Relaxed structures: HfZrTiSiO8

Biaxial strain was applied to HfZrTiSiO8 in the (100) plane. Positive strain is tensile. Indices refer to the conventional cell of the ordered crystal (P2). The atoms and the rest of the lattice relaxed, so that the only stress is the imposed one.

HfZrTiSiO8 (P2), relaxed in r2SCAN (VASP):
{"group": "P2", "cell": {"a": 5.376, "b": 5.417, "c": 5.569, "beta": 118.05}, "sites": [["Hf", "1d", 0.5, 0.7625, 0.5], ["O", "2e", 0.1816, 0.0087, 0.3779], ["O", "2e", 0.1969, 0.2288, 0.9263], ["O", "2e", 0.2677, 0.7712, 0.0688], ["O", "2e", 0.2845, 0.4925, 0.5801], ["Si", "1a", 0, 0.0012, 0], ["Ti", "1b", 0, 0.2427, 0.5], ["Zr", "1c", 0.5, 0.4911, 0]]}

HfZrTiSiO8 (P2), relaxed in LDA (SIESTA):
{"group": "P2", "cell": {"a": 5.339, "b": 5.381, "c": 5.51, "beta": 118.03}, "sites": [["Hf", "1d", 0.5, 0.7623, 0.5], ["O", "2e", 0.1817, 0.009, 0.3781], ["O", "2e", 0.1974, 0.2297, 0.925], ["O", "2e", 0.2685, 0.7697, 0.0674], ["O", "2e", 0.2835, 0.4922, 0.5786], ["Si", "1a", 0, 0.001, 0], ["Ti", "1b", 0, 0.244, 0.5], ["Zr", "1c", 0.5, 0.4914, 0]]}

HfZrTiSiO8 (P2), -2% biaxial strain in the (100) plane, relaxed in r2SCAN (VASP):
{"group": "P2", "cell": {"a": 5.451, "b": 5.309, "c": 5.457, "beta": 117.09}, "sites": [["Hf", "1d", 0.5, 0.7709, 0.5], ["O", "2e", 0.1821, 0.0122, 0.3783], ["O", "2e", 0.197, 0.2248, 0.9259], ["O", "2e", 0.264, 0.7647, 0.065], ["O", "2e", 0.2829, 0.498, 0.5775], ["Si", "1a", 0, 0.9953, 0], ["Ti", "1b", 0, 0.2505, 0.5], ["Zr", "1c", 0.5, 0.484, 0]]}

HfZrTiSiO8 (P2), -2% biaxial strain in the (100) plane, relaxed in PBEsol (GPAW):
{"group": "P2", "cell": {"a": 5.457, "b": 5.311, "c": 5.459, "beta": 117.08}, "sites": [["Hf", "1d", 0.5, 0.2297, 0.5], ["O", "2e", 0.064, 0.2372, 0.2651], ["O", "2e", 0.0744, 0.7737, 0.8014], ["O", "2e", 0.3778, 0.9868, 0.181], ["O", "2e", 0.4207, 0.5029, 0.717], ["Si", "1a", 0, 0.0045, 0], ["Ti", "1c", 0.5, 0.7482, 0], ["Zr", "1b", 0, 0.5164, 0.5]]}

HfZrTiSiO8 (P2), -2% biaxial strain in the (100) plane, relaxed in LDA (SIESTA):
{"group": "P2", "cell": {"a": 5.4, "b": 5.274, "c": 5.416, "beta": 117.05}, "sites": [["Hf", "1d", 0.5, 0.229, 0.5], ["O", "2e", 0.0637, 0.2369, 0.2647], ["O", "2e", 0.0752, 0.7747, 0.8024], ["O", "2e", 0.3787, 0.9874, 0.1822], ["O", "2e", 0.424, 0.502, 0.7181], ["Si", "1a", 0, 0.0051, 0], ["Ti", "1c", 0.5, 0.7479, 0], ["Zr", "1b", 0, 0.516, 0.5]]}

HfZrTiSiO8 (P2), -1% biaxial strain in the (100) plane, relaxed in r2SCAN (VASP):
{"group": "P2", "cell": {"a": 5.413, "b": 5.363, "c": 5.513, "beta": 117.57}, "sites": [["Hf", "1d", 0.5, 0.7666, 0.5], ["O", "2e", 0.182, 0.0105, 0.3781], ["O", "2e", 0.197, 0.2268, 0.9261], ["O", "2e", 0.2658, 0.7679, 0.0668], ["O", "2e", 0.2835, 0.4953, 0.5787], ["Si", "1a", 0, 0.9983, 0], ["Ti", "1b", 0, 0.2465, 0.5], ["Zr", "1c", 0.5, 0.4876, 0]]}

HfZrTiSiO8 (P2), -1% biaxial strain in the (100) plane, relaxed in PBEsol (GPAW):
{"group": "P2", "cell": {"a": 5.421, "b": 5.365, "c": 5.513, "beta": 117.56}, "sites": [["Hf", "1d", 0.5, 0.7658, 0.5], ["O", "2e", 0.1809, 0.0115, 0.3775], ["O", "2e", 0.1985, 0.2285, 0.9258], ["O", "2e", 0.2668, 0.7661, 0.0657], ["O", "2e", 0.2836, 0.4942, 0.5805], ["Si", "1a", 0, 0.9986, 0], ["Ti", "1b", 0, 0.2477, 0.5], ["Zr", "1c", 0.5, 0.4873, 0]]}

HfZrTiSiO8 (P2), -1% biaxial strain in the (100) plane, relaxed in LDA (SIESTA):
{"group": "P2", "cell": {"a": 5.378, "b": 5.327, "c": 5.455, "beta": 117.55}, "sites": [["Hf", "1d", 0.5, 0.7664, 0.5], ["O", "2e", 0.1821, 0.0108, 0.3784], ["O", "2e", 0.1976, 0.2276, 0.925], ["O", "2e", 0.2664, 0.7664, 0.0654], ["O", "2e", 0.2825, 0.4951, 0.5772], ["Si", "1a", 0, 0.9981, 0], ["Ti", "1b", 0, 0.2478, 0.5], ["Zr", "1c", 0.5, 0.4879, 0]]}

HfZrTiSiO8 (P2), +1% biaxial strain in the (100) plane, relaxed in r2SCAN (VASP):
{"group": "P2", "cell": {"a": 5.338, "b": 5.471, "c": 5.608, "beta": 118.23}, "sites": [["Hf", "1b", 0, 0.2412, 0.5], ["O", "2e", 0.1967, 0.9932, 0.3777], ["O", "2e", 0.1989, 0.2257, 0.9289], ["O", "2e", 0.2703, 0.7691, 0.0737], ["O", "2e", 0.2961, 0.5101, 0.5817], ["Si", "1a", 0, 0.9962, 0], ["Ti", "1d", 0.5, 0.7607, 0.5], ["Zr", "1c", 0.5, 0.5057, 0]]}

HfZrTiSiO8 (P2), +1% biaxial strain in the (100) plane, relaxed in PBEsol (GPAW):
{"group": "P2", "cell": {"a": 5.344, "b": 5.474, "c": 5.61, "beta": 118.27}, "sites": [["Hf", "1b", 0, 0.2422, 0.5], ["O", "2e", 0.197, 0.9924, 0.3768], ["O", "2e", 0.2011, 0.2274, 0.9301], ["O", "2e", 0.2721, 0.767, 0.0743], ["O", "2e", 0.2976, 0.5114, 0.5834], ["Si", "1a", 0, 0.9958, 0], ["Ti", "1d", 0.5, 0.7596, 0.5], ["Zr", "1c", 0.5, 0.506, 0]]}

HfZrTiSiO8 (P2), +1% biaxial strain in the (100) plane, relaxed in LDA (SIESTA):
{"group": "P2", "cell": {"a": 5.3, "b": 5.435, "c": 5.556, "beta": 118.37}, "sites": [["Hf", "1b", 0, 0.2418, 0.5], ["O", "2e", 0.1967, 0.993, 0.3778], ["O", "2e", 0.2011, 0.227, 0.9304], ["O", "2e", 0.2721, 0.768, 0.075], ["O", "2e", 0.2954, 0.5107, 0.5801], ["Si", "1a", 0, 0.996, 0], ["Ti", "1d", 0.5, 0.7597, 0.5], ["Zr", "1c", 0.5, 0.5051, 0]]}

HfZrTiSiO8 (P2), +2% biaxial strain in the (100) plane, relaxed in r2SCAN (VASP):
{"group": "P2", "cell": {"a": 5.3, "b": 5.525, "c": 5.583, "beta": 117.15}, "sites": [["Hf", "1b", 0, 0.2446, 0.5], ["O", "2e", 0.1974, 0.9951, 0.3775], ["O", "2e", 0.1988, 0.2226, 0.9265], ["O", "2e", 0.27, 0.7671, 0.0739], ["O", "2e", 0.2964, 0.5127, 0.5835], ["Si", "1a", 0, 0.9937, 0], ["Ti", "1d", 0.5, 0.7639, 0.5], ["Zr", "1c", 0.5, 0.5028, 0]]}

HfZrTiSiO8 (P2), +2% biaxial strain in the (100) plane, relaxed in PBEsol (GPAW):
{"group": "P2", "cell": {"a": 5.304, "b": 5.528, "c": 5.584, "beta": 117.17}, "sites": [["Hf", "1b", 0, 0.2457, 0.5], ["O", "2e", 0.1976, 0.9944, 0.3764], ["O", "2e", 0.2011, 0.2243, 0.9277], ["O", "2e", 0.2718, 0.7648, 0.0746], ["O", "2e", 0.2979, 0.5141, 0.5852], ["Si", "1a", 0, 0.9933, 0], ["Ti", "1d", 0.5, 0.7627, 0.5], ["Zr", "1c", 0.5, 0.503, 0]]}

HfZrTiSiO8 (P2), +2% biaxial strain in the (100) plane, relaxed in LDA (SIESTA):
{"group": "P2", "cell": {"a": 5.26, "b": 5.489, "c": 5.529, "beta": 117.26}, "sites": [["Hf", "1b", 0, 0.2455, 0.5], ["O", "2e", 0.1974, 0.9951, 0.3775], ["O", "2e", 0.2011, 0.2238, 0.9278], ["O", "2e", 0.2718, 0.7657, 0.0753], ["O", "2e", 0.2956, 0.5135, 0.582], ["Si", "1a", 0, 0.9934, 0], ["Ti", "1d", 0.5, 0.7631, 0.5], ["Zr", "1c", 0.5, 0.5019, 0]]}

HfZrTiSiO8 (P2), +2% biaxial strain in the (100) plane, other dimensions held, relaxed in r2SCAN (VASP):
{"group": "P2", "cell": {"a": 5.4, "b": 5.525, "c": 5.668, "beta": 118.31}, "sites": [["Hf", "1b", 0, 0.2412, 0.5], ["O", "2e", 0.1963, 0.993, 0.3771], ["O", "2e", 0.1971, 0.2258, 0.9261], ["O", "2e", 0.2716, 0.7692, 0.0761], ["O", "2e", 0.2974, 0.5096, 0.5842], ["Si", "1a", 0, 0.9965, 0], ["Ti", "1d", 0.5, 0.7607, 0.5], ["Zr", "1c", 0.5, 0.5065, 0]]}

HfZrTiSiO8 (P2), +2% biaxial strain in the (100) plane, other dimensions held, relaxed in PBEsol (GPAW):
{"group": "P2", "cell": {"a": 5.406, "b": 5.528, "c": 5.671, "beta": 118.36}, "sites": [["Hf", "1b", 0, 0.2422, 0.5], ["O", "2e", 0.1963, 0.9921, 0.3759], ["O", "2e", 0.1994, 0.2278, 0.9271], ["O", "2e", 0.2736, 0.7671, 0.0768], ["O", "2e", 0.2988, 0.5109, 0.5857], ["Si", "1a", 0, 0.9961, 0], ["Ti", "1d", 0.5, 0.7593, 0.5], ["Zr", "1c", 0.5, 0.5067, 0]]}

HfZrTiSiO8 (P2), +2% biaxial strain in the (100) plane, other dimensions held, relaxed in LDA (SIESTA):
{"group": "P2", "cell": {"a": 5.362, "b": 5.489, "c": 5.62, "beta": 118.48}, "sites": [["Hf", "1b", 0, 0.2418, 0.5], ["O", "2e", 0.196, 0.9927, 0.377], ["O", "2e", 0.1995, 0.2276, 0.9273], ["O", "2e", 0.2739, 0.7681, 0.0778], ["O", "2e", 0.2968, 0.51, 0.5826], ["Si", "1a", 0, 0.9964, 0], ["Ti", "1d", 0.5, 0.7593, 0.5], ["Zr", "1c", 0.5, 0.5058, 0]]}
